Relaxed structures: Al2NP

In Al2NP, every Al atom was replaced by B, Ga or In. Each began in the structure of Al2NP, and the atoms and the lattice relaxed within its symmetry.

In2NP (P-6m2), unstable to distortion according to a learned potential, relaxed in rev-vdW-DF2 (VASP):
{"group": "P-6m2", "cell": {"a": 3.988, "c": 7.218}, "sites": [["In", "1e", "2/3", "1/3", 0], ["In", "1f", "2/3", "1/3", 0.5], ["N", "1b", 0, 0, 0.5], ["P", "1c", "1/3", "2/3", 0]]}
